Relaxed structures: AuZn

In AuZn, every Zn atom was replaced by Mg, Y or Cs. Each began in the structure of AuZn, and the atoms and the lattice relaxed within its symmetry.

AuZn (Pm-3m), relaxed in SCAN (GPAW):
{"group": "Pm-3m", "cell": {"a": 3.132}, "sites": [["Au", "1a", 0, 0, 0], ["Zn", "1b", 0.5, 0.5, 0.5]]}

AuY (Pm-3m), relaxed in SCAN (GPAW):
{"group": "Pm-3m", "cell": {"a": 3.561}, "sites": [["Au", "1a", 0, 0, 0], ["Y", "1b", 0.5, 0.5, 0.5]]}
